Relaxed structures: NiPt3Si8

Biaxial strain was applied to NiPt3Si8 in the (110) plane. Positive strain is tensile. The atoms and the rest of the lattice relaxed, so that the only stress is the imposed one.

NiPt3Si8 (Pm-3m), relaxed in PBEsol (GPAW):
{"group": "Pm-3m", "cell": {"a": 5.685}, "sites": [["Ni", "1b", 0.5, 0.5, 0.5], ["Pt", "3d", 0, 0, 0.5], ["Si", "8g", 0.2585, 0.2585, 0.2585]]}

NiPt3Si8 (Pm-3m), relaxed in AM05 (VASP):
{"group": "Pm-3m", "cell": {"a": 5.662}, "sites": [["Ni", "1b", 0.5, 0.5, 0.5], ["Pt", "3d", 0, 0, 0.5], ["Si", "8g", 0.2584, 0.2584, 0.2584]]}

NiPt3Si8 (Pm-3m), relaxed in LAK (VASP):
{"group": "Pm-3m", "cell": {"a": 5.696}, "sites": [["Ni", "1b", 0.5, 0.5, 0.5], ["Pt", "3d", 0, 0, 0.5], ["Si", "8g", 0.2578, 0.2578, 0.2578]]}

NiPt3Si8 (Pm-3m), relaxed in SCAN+rVV10 (VASP):
{"group": "Pm-3m", "cell": {"a": 5.641}, "sites": [["Ni", "1b", 0.5, 0.5, 0.5], ["Pt", "3d", 0, 0, 0.5], ["Si", "8g", 0.2572, 0.2572, 0.2572]]}

NiPt3Si8 (Pm-3m), -1.2% biaxial strain in the (110) plane, relaxed in r2SCAN (VASP):
{"group": "Cmmm", "cell": {"a": 7.935, "b": 8.179, "c": 5.611}, "sites": [["Ni", "2b", 0, 0.5, 0], ["Pt", "2a", 0, 0, 0], ["Pt", "4f", 0.25, 0.25, 0.5], ["Si", "8n", 0, 0.2593, 0.2364], ["Si", "8o", 0.242, 0.5, 0.2464]]}

NiPt3Si8 (Pm-3m), -1.2% biaxial strain in the (110) plane, relaxed in PBEsol (GPAW):
{"group": "Cmmm", "cell": {"a": 7.944, "b": 8.201, "c": 5.617}, "sites": [["Ni", "2b", 0, 0.5, 0], ["Pt", "2a", 0, 0, 0], ["Pt", "4f", 0.25, 0.25, 0.5], ["Si", "8n", 0, 0.2592, 0.236], ["Si", "8o", 0.242, 0.5, 0.2471]]}

NiPt3Si8 (Pm-3m), -1.2% biaxial strain in the (110) plane, relaxed in AM05 (VASP):
{"group": "Cmmm", "cell": {"a": 7.911, "b": 8.159, "c": 5.594}, "sites": [["Ni", "2b", 0, 0.5, 0], ["Pt", "2a", 0, 0, 0], ["Pt", "4f", 0.25, 0.25, 0.5], ["Si", "8n", 0, 0.259, 0.2364], ["Si", "8o", 0.242, 0.5, 0.2467]]}

NiPt3Si8 (Pm-3m), +1.2% biaxial strain in the (110) plane, relaxed in r2SCAN (VASP):
{"group": "Cmmm", "cell": {"a": 7.903, "b": 8.128, "c": 5.747}, "sites": [["Ni", "2b", 0, 0.5, 0], ["Pt", "2a", 0, 0, 0], ["Pt", "4f", 0.25, 0.25, 0.5], ["Si", "8n", 0, 0.2593, 0.2365], ["Si", "8o", 0.2422, 0.5, 0.2464]]}

NiPt3Si8 (Pm-3m), +1.2% biaxial strain in the (110) plane, relaxed in PBEsol (GPAW):
{"group": "Cmmm", "cell": {"a": 7.898, "b": 8.137, "c": 5.754}, "sites": [["Ni", "2b", 0, 0.5, 0], ["Pt", "2a", 0, 0, 0], ["Pt", "4f", 0.25, 0.25, 0.5], ["Si", "8n", 0, 0.2591, 0.2362], ["Si", "8o", 0.2422, 0.5, 0.2468]]}

NiPt3Si8 (Pm-3m), +1.2% biaxial strain in the (110) plane, relaxed in AM05 (VASP):
{"group": "Cmmm", "cell": {"a": 7.87, "b": 8.103, "c": 5.73}, "sites": [["Ni", "2b", 0, 0.5, 0], ["Pt", "2a", 0, 0, 0], ["Pt", "4f", 0.25, 0.25, 0.5], ["Si", "8n", 0, 0.259, 0.2365], ["Si", "8o", 0.2422, 0.5, 0.2467]]}

NiPt3Si8 (Pm-3m), +2.4% biaxial strain in the (110) plane, relaxed in r2SCAN (VASP):
{"group": "Cmmm", "cell": {"a": 7.805, "b": 8.224, "c": 5.815}, "sites": [["Ni", "2b", 0, 0.5, 0], ["Pt", "2a", 0, 0, 0], ["Pt", "4f", 0.25, 0.25, 0.5], ["Si", "8n", 0, 0.2597, 0.2332], ["Si", "8o", 0.2427, 0.5, 0.2498]]}

NiPt3Si8 (Pm-3m), +2.4% biaxial strain in the (110) plane, relaxed in PBEsol (GPAW):
{"group": "Cmmm", "cell": {"a": 7.798, "b": 8.233, "c": 5.822}, "sites": [["Ni", "2b", 0, 0.5, 0], ["Pt", "2a", 0, 0, 0], ["Pt", "4f", 0.25, 0.25, 0.5], ["Si", "8n", 0, 0.2594, 0.2329], ["Si", "8o", 0.2426, 0.5, 0.2502]]}

NiPt3Si8 (Pm-3m), +2.4% biaxial strain in the (110) plane, relaxed in AM05 (VASP):
{"group": "Cmmm", "cell": {"a": 7.771, "b": 8.199, "c": 5.798}, "sites": [["Ni", "2b", 0, 0.5, 0], ["Pt", "2a", 0, 0, 0], ["Pt", "4f", 0.25, 0.25, 0.5], ["Si", "8n", 0, 0.2593, 0.2332], ["Si", "8o", 0.2426, 0.5, 0.2501]]}

NiPt3Si8 (Pm-3m), +2.4% biaxial strain in the (110) plane, relaxed in LAK (VASP):
{"group": "Cmmm", "cell": {"a": 7.839, "b": 8.249, "c": 5.833}, "sites": [["Ni", "2b", 0, 0.5, 0], ["Pt", "2a", 0, 0, 0], ["Pt", "4f", 0.25, 0.25, 0.5], ["Si", "8n", 0, 0.2589, 0.2341], ["Si", "8o", 0.2433, 0.5, 0.2501]]}

NiPt3Si8 (Pm-3m), +2.4% biaxial strain in the (110) plane, relaxed in SCAN+rVV10 (VASP):
{"group": "Cmmm", "cell": {"a": 7.765, "b": 8.169, "c": 5.777}, "sites": [["Ni", "2b", 0, 0.5, 0], ["Pt", "2a", 0, 0, 0], ["Pt", "4f", 0.25, 0.25, 0.5], ["Si", "8n", 0, 0.2577, 0.236], ["Si", "8o", 0.2436, 0.5, 0.2497]]}

NiPt3Si8 (Pm-3m), +2.4% biaxial strain in the (110) plane, other dimensions held, relaxed in r2SCAN (VASP):
{"group": "Cmmm", "cell": {"a": 8.031, "b": 8.224, "c": 5.815}, "sites": [["Ni", "2b", 0, 0.5, 0], ["Pt", "2a", 0, 0, 0], ["Pt", "4f", 0.25, 0.25, 0.5], ["Si", "8n", 0, 0.2589, 0.2374], ["Si", "8o", 0.2426, 0.5, 0.2463]]}

NiPt3Si8 (Pm-3m), +2.4% biaxial strain in the (110) plane, other dimensions held, relaxed in PBEsol (GPAW):
{"group": "Cmmm", "cell": {"a": 8.04, "b": 8.233, "c": 5.822}, "sites": [["Ni", "2b", 0, 0.5, 0], ["Pt", "2a", 0, 0, 0], ["Pt", "4f", 0.25, 0.25, 0.5], ["Si", "8n", 0, 0.2588, 0.2375], ["Si", "8o", 0.2425, 0.5, 0.246]]}

NiPt3Si8 (Pm-3m), +2.4% biaxial strain in the (110) plane, other dimensions held, relaxed in AM05 (VASP):
{"group": "Cmmm", "cell": {"a": 8.007, "b": 8.199, "c": 5.798}, "sites": [["Ni", "2b", 0, 0.5, 0], ["Pt", "2a", 0, 0, 0], ["Pt", "4f", 0.25, 0.25, 0.5], ["Si", "8n", 0, 0.2586, 0.2378], ["Si", "8o", 0.2425, 0.5, 0.2461]]}
